Relaxed structures: MnAu2Al

One point defect at a time was put into MnAu2Al: Au-on-Al antisite; Au vacancy; O interstitial. The perfect cell has 32 atoms. Its lattice was held, and the atoms relaxed.

A neutral Au-on-Al antisite in MnAu2Al (P63/mmc), 32-atom cell, spin-polarized, relaxed in r2SCAN:
{"group": "P-3m1", "cell": {"a": 8.714, "c": 8.448}, "sites": [["Al", "1b", 0, 0, 0.5], ["Al", "3e", 0, 0.5, 0], ["Al", "3f", 0, 0.5, 0.5], ["Au", "1a", 0, 0, 0], ["Au", "2d", "1/3", "2/3", 0.5842], ["Au", "2d", "1/3", "2/3", 0.9052], ["Au", "6i", 0.1661, 0.3322, 0.4146], ["Au", "6i", 0.1742, 0.3484, 0.0899], ["Mn", "2d", "1/3", "2/3", 0.2525], ["Mn", "6i", 0.1636, 0.3273, 0.7537]]}

A neutral Au-on-Al antisite in MnAu2Al (P63/mmc), 32-atom cell, spin-polarized, relaxed in PBEsol:
{"group": "P-3m1", "cell": {"a": 8.669, "c": 8.283}, "sites": [["Al", "1b", 0, 0, 0.5], ["Al", "3e", 0, 0.5, 0], ["Al", "3f", 0, 0.5, 0.5], ["Au", "1a", 0, 0, 0], ["Au", "2d", "1/3", "2/3", 0.5843], ["Au", "2d", "1/3", "2/3", 0.9071], ["Au", "6i", 0.1662, 0.3325, 0.4156], ["Au", "6i", 0.1735, 0.347, 0.0895], ["Mn", "2d", "1/3", "2/3", 0.2512], ["Mn", "6i", 0.1638, 0.3275, 0.754]]}

A neutral Au vacancy in MnAu2Al (P63/mmc), 32-atom cell, spin-polarized, relaxed in r2SCAN:
{"group": "P-6m2", "cell": {"a": 8.714, "c": 8.448}, "sites": [["Al", "2h", "1/3", "2/3", 0.2373], ["Al", "6n", 0.3695, 0.1847, 0.2995], ["Au", "1f", "2/3", "1/3", 0.5], ["Au", "2g", 0, 0, 0.1641], ["Au", "6n", 0.1649, 0.3299, 0.3323], ["Au", "6n", 0.5053, 0.0106, 0.1642], ["Mn", "1b", 0, 0, 0.5], ["Mn", "1e", "2/3", "1/3", 0], ["Mn", "3j", 0.162, 0.3239, 0], ["Mn", "3k", 0.0279, 0.514, 0.5]]}

A neutral Au vacancy in MnAu2Al (P63/mmc), 32-atom cell, spin-polarized, relaxed in PBEsol:
{"group": "P3m1", "cell": {"a": 8.669, "c": 8.283}, "sites": [["Al", "1c", "2/3", "1/3", 0.0146], ["Al", "1c", "2/3", "1/3", 0.4959], ["Al", "3d", 0.1494, 0.2988, 0.5587], ["Al", "3d", 0.1494, 0.2988, 0.9519], ["Au", "1a", 0, 0, 0.7554], ["Au", "1b", "1/3", "2/3", 0.0904], ["Au", "1b", "1/3", "2/3", 0.4201], ["Au", "3d", 0.0027, 0.5014, 0.923], ["Au", "3d", 0.0027, 0.5014, 0.5875], ["Au", "3d", 0.3222, 0.1611, 0.4199], ["Au", "3d", 0.3222, 0.1611, 0.0906], ["Mn", "1a", 0, 0, 0.2553], ["Mn", "1b", "1/3", "2/3", 0.7552], ["Mn", "3d", 0.0084, 0.5042, 0.2553], ["Mn", "3d", 0.3592, 0.1796, 0.7553]]}

A neutral O interstitial in MnAu2Al (P63/mmc), 32-atom cell, spin-polarized, relaxed in r2SCAN:
{"group": "Amm2", "cell": {"a": 8.448, "b": 8.714, "c": 15.092}, "sites": [["Al", "4c", 0.2437, 0, 0.4963], ["Al", "4c", 0.2859, 0, 0.9985], ["Al", "8f", 0.243, 0.2469, 0.2495], ["Au", "4c", 0.1562, 0, 0.665], ["Au", "4c", 0.1657, 0, 0.1615], ["Au", "4c", 0.334, 0, 0.8227], ["Au", "4c", 0.3375, 0, 0.3318], ["Au", "8f", 0.1657, 0.2445, 0.917], ["Au", "8f", 0.334, 0.2367, 0.5864], ["Mn", "2a", 0, 0, 0.3318], ["Mn", "2a", 0, 0, 0.8347], ["Mn", "2b", 0.5, 0, 0.1591], ["Mn", "2b", 0.5, 0, 0.665], ["Mn", "4d", 0, 0.2455, 0.0803], ["Mn", "4e", 0.5, 0.2406, 0.9182], ["O", "2b", 0.5, 0, 0.9982]]}

A neutral O interstitial in MnAu2Al (P63/mmc), 32-atom cell, spin-polarized, relaxed in PBEsol:
{"group": "Amm2", "cell": {"a": 8.283, "b": 8.669, "c": 15.016}, "sites": [["Al", "4c", 0.2198, 0, 0.0015], ["Al", "4c", 0.2621, 0, 0.5038], ["Al", "8f", 0.2621, 0.2466, 0.7504], ["Au", "4c", 0.1628, 0, 0.6682], ["Au", "4c", 0.1659, 0, 0.1768], ["Au", "4c", 0.3343, 0, 0.8387], ["Au", "4c", 0.342, 0, 0.3349], ["Au", "8f", 0.1659, 0.237, 0.4139], ["Au", "8f", 0.3343, 0.2443, 0.083], ["Mn", "2a", 0, 0, 0.3348], ["Mn", "2a", 0, 0, 0.8422], ["Mn", "2b", 0.5, 0, 0.1664], ["Mn", "2b", 0.5, 0, 0.6682], ["Mn", "4d", 0, 0.2389, 0.0812], ["Mn", "4e", 0.5, 0.2473, 0.9191], ["O", "2a", 0, 0, 0.0016]]}
